Relaxed structures: WTi3Si4

A uniaxial stress strained WTi3Si4 along [001]. Positive strain is tensile. Indices refer to the conventional cell of the ordered crystal (Pmm2). On the hexagonal axes of the simpler crystal in which Ti and W aren't told apart, [001] is of the type <10-10>. The atoms and the rest of the lattice relaxed, so that the only stress is the imposed one.

WTi3Si4 (Pmm2), relaxed in PBE (VASP):
{"group": "Pmm2", "cell": {"a": 2.992, "b": 8.171, "c": 4.879}, "sites": [["Si", "2g", 0, 0.2552, 0.6281], ["Si", "2h", 0.5, 0.2502, 0.1288], ["Ti", "1a", 0, 0, 0.9713], ["Ti", "1b", 0, 0.5, 0.9747], ["Ti", "1c", 0.5, 0, 0.4745], ["W", "1d", 0.5, 0.5, 0.4717]]}

WTi3Si4 (Pmm2), -1.5% uniaxial strain along [001], relaxed in PBE (VASP):
{"group": "Pmm2", "cell": {"a": 3.025, "b": 8.168, "c": 4.807}, "sites": [["Si", "2g", 0, 0.2553, 0.625], ["Si", "2h", 0.5, 0.2501, 0.1257], ["Ti", "1a", 0, 0, 0.9745], ["Ti", "1b", 0, 0.5, 0.9775], ["Ti", "1c", 0.5, 0, 0.4782], ["W", "1d", 0.5, 0.5, 0.4743]]}

WTi3Si4 (Pmm2), -3% uniaxial strain along [001], relaxed in PBE (VASP):
{"group": "Pmm2", "cell": {"a": 3.058, "b": 8.164, "c": 4.733}, "sites": [["Si", "2g", 0, 0.255, 0.6224], ["Si", "2h", 0.5, 0.2499, 0.1216], ["Ti", "1a", 0, 0, 0.9787], ["Ti", "1b", 0, 0.5, 0.9805], ["Ti", "1c", 0.5, 0, 0.4821], ["W", "1d", 0.5, 0.5, 0.4767]]}

WTi3Si4 (Pmm2), -4.5% uniaxial strain along [001], relaxed in PBE (VASP):
{"group": "Pmm2", "cell": {"a": 3.11, "b": 8.123, "c": 4.66}, "sites": [["Si", "2g", 0, 0.254, 0.6178], ["Si", "2h", 0.5, 0.2495, 0.1156], ["Ti", "1a", 0, 0, 0.9854], ["Ti", "1b", 0, 0.5, 0.9846], ["Ti", "1c", 0.5, 0, 0.4883], ["W", "1d", 0.5, 0.5, 0.4809]]}

WTi3Si4 (Pmm2), -4.5% uniaxial strain along [001], other dimensions held, relaxed in PBE (VASP):
{"group": "Pmm2", "cell": {"a": 2.992, "b": 8.171, "c": 4.66}, "sites": [["Si", "2g", 0, 0.254, 0.6235], ["Si", "2h", 0.5, 0.2499, 0.1213], ["Ti", "1a", 0, 0, 0.9788], ["Ti", "1b", 0, 0.5, 0.9798], ["Ti", "1c", 0.5, 0, 0.4811], ["W", "1d", 0.5, 0.5, 0.4767]]}
